Relaxed structures from a DFT study of interstitial F in C (Fd-3m); neutral

They can include metastable forms, forms that only their symmetry keeps from distorting, and reference structures, such as a clean host or a free molecule. Many lattices were held, and may come from another functional.

A supercell with the defect (64 C and 1 F atoms, net moment 1 μB), relaxed in r2SCAN:
65
Lattice="0 0 7.1222 0 -7.1222 0 7.1222 0 0" pbc="T T T"
C 4.015 -6.68 0.446
C 3.99 -3.131 0.444
C 5.712 -1.422 0.404
C 2.214 -1.314 0.446
C 5.818 -4.904 0.461
C 2.306 -4.819 0.474
C 0.446 -3.11 0.453
C 0.731 -6.386 0.737
C 4.905 -4.011 1.334
C 3.113 -2.214 1.332
C 6.67 -2.221 1.316
C 4.914 -0.444 1.31
C 3.154 -5.768 1.355
C 1.359 -3.961 1.365
C 1.392 -0.409 1.398
C 6.752 -5.673 1.473
C 5.82 -6.667 2.229
C 4.028 -4.892 2.237
C 2.234 -3.087 2.24
C 5.789 -3.115 2.22
C 0.439 -1.314 2.22
C 4.008 -1.326 2.214
C 2.264 -6.659 2.27
C 0.468 -4.819 2.313
C 4.902 -5.79 3.116
C 3.12 -4.002 3.126
C 6.681 -3.985 3.143
C 1.326 -2.214 3.119
C 4.887 -2.234 3.093
C 3.11 -0.437 3.117
C 6.674 -0.448 3.115
C 1.349 -5.768 3.16
C 0.44 -6.68 4.021
C 3.969 -6.682 3.975
C 2.23 -4.892 4.034
C 5.789 -4.907 4.015
C 0.438 -3.131 3.996
C 4 -3.121 4.006
C 5.761 -1.359 3.965
C 2.208 -1.326 4.014
C 6.663 -2.29 4.841
C 4.802 -0.469 4.809
C 3.109 -5.79 4.908
C 6.66 -5.823 4.904
C 1.327 -4.011 4.911
C 4.89 -4.031 4.896
C 3.086 -2.234 4.893
C 1.304 -0.444 4.92
C 5.655 -6.76 5.661
C 0.397 -1.422 5.718
C 2.223 -6.667 5.826
C 0.455 -4.904 5.824
C 4.009 -4.907 5.796
C 5.769 -3.162 5.776
C 2.214 -3.115 5.795
C 3.958 -1.359 5.767
C 6.277 -0.879 6.283
C 4.898 -5.823 6.666
C 3.136 -3.985 6.687
C 6.68 -4.017 6.686
C 4.835 -2.29 6.669
C 1.31 -2.221 6.676
C 3.109 -0.448 6.68
C 1.467 -5.673 6.758
F 6.996 -6.817 7.003

A supercell with the defect (216 C and 1 F atoms, net moment 1 μB), relaxed in r2SCAN:
217
Lattice="0 0 10.6834 0 -10.6834 0 10.6834 0 0" pbc="T T T"
C 7.571 -10.249 0.434
C 5.799 -8.457 0.448
C 7.576 -6.684 0.446
C 2.229 -4.886 0.448
C 5.783 -4.902 0.443
C 9.346 -4.903 0.444
C 7.524 -3.161 0.436
C 0.437 -3.118 0.437
C 4 -3.109 0.444
C 9.261 -1.434 0.389
C 2.218 -1.307 0.447
C 5.782 -1.339 0.442
C 4.02 -10.228 0.456
C 9.387 -8.461 0.461
C 2.324 -8.362 0.479
C 0.459 -6.663 0.459
C 4.035 -6.649 0.452
C 0.745 -9.933 0.746
C 6.688 -9.351 1.333
C 4.918 -7.555 1.343
C 8.472 -7.572 1.338
C 3.131 -5.765 1.344
C 6.683 -5.788 1.336
C 10.243 -5.78 1.341
C 1.334 -3.998 1.334
C 4.896 -4 1.335
C 8.451 -4.014 1.33
C 3.11 -2.214 1.335
C 6.672 -2.231 1.328
C 10.23 -2.221 1.306
C 4.903 -0.442 1.339
C 8.475 -0.449 1.302
C 3.166 -9.315 1.365
C 1.372 -7.511 1.372
C 1.414 -0.394 1.414
C 10.321 -9.222 1.475
C 5.798 -10.236 2.226
C 9.389 -10.224 2.227
C 7.58 -8.46 2.224
C 4.038 -8.44 2.246
C 5.8 -6.672 2.23
C 9.357 -6.668 2.236
C 2.248 -6.642 2.248
C 0.449 -4.886 2.229
C 4.013 -4.882 2.23
C 7.57 -4.898 2.225
C 2.224 -3.105 2.223
C 5.786 -3.112 2.224
C 9.348 -3.112 2.215
C 0.447 -1.307 2.218
C 4.011 -1.327 2.229
C 7.578 -1.333 2.213
C 2.291 -10.21 2.291
C 0.479 -8.362 2.324
C 4.915 -9.341 3.128
C 8.472 -9.345 3.113
C 3.133 -7.551 3.134
C 6.688 -7.566 3.118
C 1.344 -5.765 3.132
C 4.904 -5.78 3.12
C 8.46 -5.784 3.116
C 3.118 -3.994 3.118
C 6.678 -4.005 3.111
C 10.238 -4 3.111
C 1.335 -2.214 3.11
C 4.897 -2.222 3.114
C 8.461 -2.223 3.105
C 3.146 -0.431 3.146
C 6.685 -0.444 3.109
C 10.248 -0.436 3.12
C 1.365 -9.315 3.166
C 10.253 -7.519 3.165
C 0.456 -10.228 4.02
C 4.024 -10.232 4.024
C 7.575 -10.238 4
C 5.799 -8.454 4.011
C 2.246 -8.44 4.038
C 9.357 -8.448 4.017
C 4.017 -6.667 4.016
C 7.573 -6.677 4.007
C 0.452 -6.649 4.035
C 2.23 -4.883 4.013
C 5.79 -4.894 4.006
C 9.349 -4.895 4.003
C 0.445 -3.109 4
C 4.006 -3.109 4.006
C 7.566 -3.117 3.996
C 2.23 -1.327 4.01
C 5.787 -1.334 3.999
C 9.351 -1.333 3.999
C 3.127 -9.341 4.916
C 6.681 -9.348 4.894
C 10.241 -9.344 4.904
C 1.343 -7.555 4.918
C 4.903 -7.564 4.904
C 8.46 -7.567 4.9
C 3.119 -5.78 4.904
C 6.678 -5.788 4.895
C 10.242 -5.78 4.905
C 1.335 -4 4.897
C 4.895 -4.005 4.895
C 8.454 -4.012 4.885
C 3.114 -2.222 4.897
C 6.671 -2.229 4.883
C 10.236 -2.227 4.888
C 1.338 -0.442 4.903
C 4.897 -0.442 4.897
C 8.456 -0.447 4.887
C 2.227 -10.236 5.797
C 5.776 -10.241 5.776
C 9.345 -10.241 5.781
C 0.448 -8.457 5.798
C 4.011 -8.454 5.799
C 7.569 -8.459 5.784
C 2.23 -6.672 5.8
C 5.79 -6.678 5.789
C 9.349 -6.681 5.79
C 0.443 -4.902 5.783
C 4.006 -4.894 5.789
C 7.565 -4.903 5.781
C 2.224 -3.112 5.786
C 5.781 -3.118 5.78
C 9.341 -3.13 5.767
C 0.442 -1.339 5.782
C 4 -1.334 5.787
C 7.554 -1.343 5.765
C 8.44 -2.246 6.644
C 6.646 -0.451 6.646
C 1.333 -9.351 6.688
C 8.448 -9.355 6.668
C 4.894 -9.348 6.681
C 3.117 -7.566 6.688
C 6.678 -7.572 6.678
C 10.238 -7.574 6.685
C 1.336 -5.788 6.683
C 4.895 -5.788 6.678
C 8.455 -5.799 6.673
C 3.111 -4.005 6.678
C 6.669 -4.015 6.669
C 10.234 -4.031 6.653
C 1.328 -2.231 6.672
C 4.883 -2.229 6.671
C 10.227 -0.457 6.665
C 3.109 -0.444 6.685
C 7.515 -10.25 7.514
C 0.436 -3.16 7.524
C 9.315 -1.369 7.512
C 0.435 -10.249 7.57
C 4 -10.238 7.574
C 2.224 -8.46 7.58
C 5.785 -8.459 7.568
C 9.348 -8.471 7.573
C 0.446 -6.684 7.575
C 4.007 -6.677 7.573
C 7.568 -6.688 7.567
C 2.225 -4.898 7.569
C 5.781 -4.903 7.565
C 9.342 -4.917 7.556
C 3.996 -3.117 7.566
C 7.552 -3.133 7.552
C 2.213 -1.333 7.577
C 5.766 -1.343 7.553
C 6.668 -9.355 8.448
C 8.441 -4.039 8.441
C 10.218 -2.309 8.377
C 6.644 -2.246 8.44
C 8.357 -0.475 8.357
C 10.223 -9.388 8.462
C 3.113 -9.345 8.472
C 1.337 -7.572 8.472
C 4.9 -7.567 8.46
C 8.461 -7.58 8.461
C 3.116 -5.784 8.46
C 6.673 -5.799 8.455
C 10.237 -5.797 8.458
C 1.329 -4.014 8.451
C 4.885 -4.012 8.455
C 3.105 -2.223 8.461
C 1.302 -0.449 8.475
C 4.887 -0.447 8.456
C 9.221 -10.325 9.219
C 5.782 -10.241 9.344
C 7.573 -8.471 9.347
C 5.79 -6.682 9.349
C 0.444 -4.903 9.346
C 4.003 -4.895 9.349
C 7.556 -4.917 9.342
C 9.319 -3.171 9.319
C 2.215 -3.112 9.348
C 5.767 -3.13 9.341
C 0.389 -1.434 9.261
C 7.513 -1.369 9.315
C 2.227 -10.224 9.389
C 0.461 -8.461 9.387
C 4.017 -8.448 9.356
C 2.236 -6.668 9.357
C 9.352 -6.687 9.352
C 3.999 -1.334 9.35
C 9.826 -0.891 9.825
C 8.462 -9.388 10.223
C 4.904 -9.344 10.241
C 6.685 -7.574 10.238
C 1.341 -5.78 10.243
C 4.905 -5.78 10.241
C 8.458 -5.797 10.237
C 3.111 -4 10.238
C 6.653 -4.031 10.234
C 10.229 -4.021 10.229
C 8.377 -2.31 10.218
C 1.305 -2.221 10.23
C 4.888 -2.227 10.236
C 6.665 -0.457 10.227
C 3.12 -0.436 10.249
C 1.475 -9.222 10.322
C 10.252 -7.566 10.253
C 3.165 -7.519 10.253
F 10.589 -10.427 10.589

A supercell with the defect (64 C and 1 F atoms, net moment 1 μB), relaxed in HSE06 with r2SCAN's correction to the forces for the k-mesh:
65
Lattice="0 0 7.0868 0 -7.0868 0 7.0868 0 0" pbc="T T T"
C 4 -6.646 0.442
C 0.45 -3.095 0.448
C 3.976 -3.115 0.441
C 5.688 -1.415 0.403
C 2.208 -1.309 0.442
C 5.794 -4.88 0.456
C 2.3 -4.794 0.471
C 0.73 -6.356 0.728
C 3.141 -5.738 1.348
C 4.884 -3.989 1.326
C 3.102 -2.201 1.325
C 6.641 -2.208 1.31
C 4.894 -0.44 1.305
C 1.356 -3.941 1.357
C 1.389 -0.407 1.391
C 6.719 -5.643 1.465
C 5.796 -6.634 2.216
C 4.013 -4.867 2.224
C 2.229 -3.072 2.227
C 5.766 -3.1 2.207
C 0.443 -1.309 2.207
C 3.993 -1.319 2.201
C 2.258 -6.625 2.256
C 0.472 -4.794 2.299
C 4.881 -5.76 3.1
C 1.346 -5.738 3.142
C 3.108 -3.98 3.109
C 6.65 -3.964 3.126
C 1.323 -2.201 3.104
C 4.866 -2.222 3.077
C 3.099 -0.434 3.1
C 6.645 -0.444 3.1
C 5.739 -1.351 3.944
C 0.444 -6.646 3.998
C 3.955 -6.648 3.953
C 2.225 -4.867 4.012
C 5.767 -4.882 3.993
C 0.443 -3.115 3.974
C 3.986 -3.105 3.985
C 2.203 -1.319 3.991
C 6.633 -2.276 4.817
C 4.782 -0.466 4.784
C 3.098 -5.76 4.883
C 6.631 -5.791 4.88
C 1.325 -3.989 4.886
C 4.869 -4.009 4.871
C 3.075 -2.222 4.867
C 1.303 -0.44 4.895
C 5.633 -6.722 5.631
C 5.747 -3.145 5.745
C 0.405 -1.415 5.686
C 3.946 -1.351 5.737
C 2.217 -6.634 5.794
C 0.458 -4.88 5.792
C 3.994 -4.882 5.765
C 2.209 -3.1 5.764
C 6.245 -0.875 6.247
C 4.878 -5.791 6.633
C 4.815 -2.276 6.635
C 1.308 -2.208 6.642
C 3.098 -0.444 6.646
C 1.463 -5.643 6.721
C 3.125 -3.964 6.652
C 6.651 -3.995 6.652
F 6.967 -6.783 6.967

A supercell with the defect (64 C and 1 F atoms, net moment 1 μB), relaxed in PBEsol with r2SCAN's correction to the forces for the k-mesh:
65
Lattice="0 0 7.1099 0 -7.1099 0 7.1099 0 0" pbc="T T T"
C 4.011 -6.668 0.445
C 3.993 -3.124 0.444
C 5.712 -1.413 0.414
C 2.215 -1.316 0.443
C 5.811 -4.901 0.455
C 2.312 -4.805 0.473
C 0.451 -3.107 0.451
C 0.74 -6.377 0.74
C 4.9 -4.004 1.33
C 3.112 -2.21 1.33
C 6.663 -2.218 1.32
C 4.907 -0.442 1.314
C 3.15 -5.757 1.353
C 1.359 -3.955 1.362
C 1.388 -0.417 1.393
C 6.734 -5.674 1.462
C 5.811 -6.659 2.223
C 4.026 -4.884 2.231
C 2.235 -3.083 2.236
C 5.784 -3.112 2.215
C 0.444 -1.318 2.217
C 4.004 -1.325 2.21
C 2.262 -6.649 2.262
C 0.471 -4.816 2.301
C 4.896 -5.779 3.111
C 3.117 -3.994 3.12
C 6.671 -3.979 3.135
C 1.327 -2.21 3.116
C 4.881 -2.231 3.088
C 3.106 -0.437 3.111
C 6.665 -0.448 3.111
C 1.348 -5.759 3.152
C 0.443 -6.669 4.012
C 3.966 -6.669 3.966
C 2.231 -4.883 4.023
C 5.784 -4.897 4.004
C 0.443 -3.127 3.987
C 3.998 -3.116 3.998
C 5.756 -1.357 3.959
C 2.209 -1.324 4.006
C 6.651 -2.283 4.835
C 4.796 -0.47 4.8
C 3.107 -5.779 4.898
C 6.65 -5.806 4.892
C 1.329 -4.001 4.9
C 4.885 -4.021 4.887
C 3.086 -2.229 4.885
C 1.306 -0.443 4.913
C 5.644 -6.741 5.646
C 0.404 -1.423 5.707
C 2.225 -6.655 5.814
C 0.462 -4.891 5.808
C 4.007 -4.897 5.783
C 5.766 -3.154 5.766
C 2.217 -3.11 5.783
C 3.96 -1.355 5.757
C 6.283 -0.86 6.296
C 4.891 -5.81 6.653
C 1.475 -5.654 6.744
C 3.138 -3.973 6.673
C 6.672 -4.009 6.674
C 4.837 -2.277 6.657
C 1.313 -2.218 6.664
C 3.108 -0.446 6.669
F 7.021 -6.785 6.924
